Relaxed structures: InAlSTe2

The amount of I in a sheet of InAlSTe2 was varied, by putting it in place of one Te atom (6-fold site) in cells of 35, 20 and 10 atoms. In each cell the atoms and the in-plane lattice relaxed.

I substituting for Te (6-fold site) in a sheet of InAlSTe2, 7.14% I, relaxed in PBE (VASP):
35
Lattice="9.8477 -3.4114 0 -1.9695 10.2341 0 0 0 19.6059" pbc="T T F"
Te 5.795 -1.101 6.195
Te 7.904 2.158 6.195
Te 4.027 2.354 6.195
Te 0.043 2.276 6.299
Te 5.886 5.722 6.299
Te -0.02 9.059 6.299
Te 1.97 5.686 6.365
In 7.781 -2.17 7.901
In 2.108 1.169 7.901
In 7.836 4.413 7.901
In 5.909 1.137 7.997
In -0.01 4.541 8.069
In 3.95 4.543 8.069
In 1.968 7.972 8.069
Te 7.867 -0.064 10.057
I 0 0 10.074
Te 3.889 0.042 10.057
Te 5.97 3.434 10.057
Te 1.934 3.374 10.164
Te 3.989 6.811 10.164
Te -0.015 6.872 10.164
Al 5.945 -1.158 12.021
Al 3.903 2.253 12.021
Al 7.878 2.316 12.021
Al 1.97 5.686 11.972
Al 0.02 2.329 12.091
Al 5.851 5.676 12.091
Al 0.038 9.052 12.091
S 5.909 1.137 12.939
S 7.93 -2.267 13.009
S 1.949 1.088 13.009
S 3.927 4.518 13.01
S -0.021 4.574 13.01
S 7.846 4.59 13.009
S 2.002 7.965 13.01

I substituting for Te (6-fold site) in a sheet of InAlSTe2, 12.5% I, relaxed in PBE (VASP):
20
Lattice="7.8973 0 0 -3.9487 6.8393 0 0 0 19.6059" pbc="T T F"
Te 3.949 2.28 6.03
Te 0 2.287 6.341
Te -1.968 5.696 6.341
Te 1.968 5.696 6.341
In 2.088 1.205 7.92
In 5.81 1.205 7.92
In 3.949 4.429 7.92
In 0 4.56 8.066
I 0 0 10.086
Te 3.949 0.006 10.124
Te 1.98 3.416 10.124
Te 5.917 3.416 10.124
Al 3.949 2.28 11.979
Al 0 2.315 12.082
Al -1.944 5.682 12.082
Al 1.944 5.682 12.082
S 1.952 1.127 12.99
S 5.945 1.127 12.99
S 3.949 4.585 12.99
S 0 4.56 13.067

I substituting for Te (6-fold site) in a sheet of InAlSTe2, 25% I, relaxed in PBE (VASP):
10
Lattice="-5.9542 3.4377 0 -1.9876 -3.4426 0 0 0 19.6059" pbc="T T F"
Te -3.855 2.226 6.029
Te -1.934 -1.179 6.447
In -5.747 1.023 7.752
In -2.052 1.185 8.006
Te -4.045 0.04 10.141
I -0.034 0.02 10.14
Al -4.003 2.311 12.019
Al -2.044 -1.115 12.187
S -6.03 1.186 13.018
S -2.02 1.166 13.061
